Lu2C2N4O (C2/c)

Lu2C2N4O was modelled from La2C2N4O (C2/c) by replacing La by Lu.

We optimised the atoms and lattice with plane-wave r2SCAN in VASP, keeping the symmetry. We then ran the hybrid HSE06 (VASP) on the result. For comparison we relaxed it with PBEsol (VASP) and the machine-learned potential MACE-MPA-0.

Computing times, on virtual CPUs of a shared AMD EPYC server
Method | k-points | One run
r2SCAN (VASP) | 4×4×4 | not given
r2SCAN (GPAW) | 4×4×4 | 33 min on 8 CPUs
PBEsol (VASP) | 4×4×4 | not given
r2SCAN+rVV10 (VASP) | 4×4×4 | not given
mTASK (VASP) | 4×4×4 | not given
r2SCAN0 (VASP) | 2×2×2 | not given
HSE06 (VASP) | 2×2×2 | not given
HSE06+BSE (VASP) | 4×4×4 | not given
MACE-MPA-0 | n/a | under 1 s on 1 CPU
One run is the wall time to compute the 18-atom cell from scratch, at fixed geometry with those k-points, plus any analysis of its bands, orbitals and charges, which differs between methods. The time of a method with +BSE in its name includes its semilocal bands and screening, but not the run whose gap it borrows.

The formation energy's elemental references include diamond-cubic C.

Monoclinic, C2/c (No. 15), with a = 12.620 Å, b = 5.762 Å, c = 5.747 Å, β = 103.8°
C 8f (0.3461, 0.221, 0.392)
N 8f (0.0926, 0.393, 0.451), 8f (0.2900, 0.343, 0.235)
O 4e (0, 0.032, 3/4)
Lu 8f (0.0993, 0.213, 0.076)

Lu has 6 N at 2.38 to 2.64 and 2 O at 2.24 to 2.27 Å.

Property | Method and value
Band gap (eV) | r2SCAN gives 4.01, HSE06 gives 4.89, PBEsol gives 3.43
Formation energy (eV/atom) | r2SCAN gives −1.460, PBEsol gives −1.306, MACE-MPA-0 gives −1.288
Volume per atom (Å³) | r2SCAN gives 11.27, PBEsol gives 11.04, MACE-MPA-0 gives 11.75
Bulk modulus (GPa) | MACE-MPA-0 gives 141
Harmonic-mean hole mass (m_e) | PBEsol gives 1.51

In r2SCAN the gap is indirect; the valence edge is mainly N p.

At 0 K, MACE-MPA-0 finds no imaginary vibration in a supercell of 36 atoms.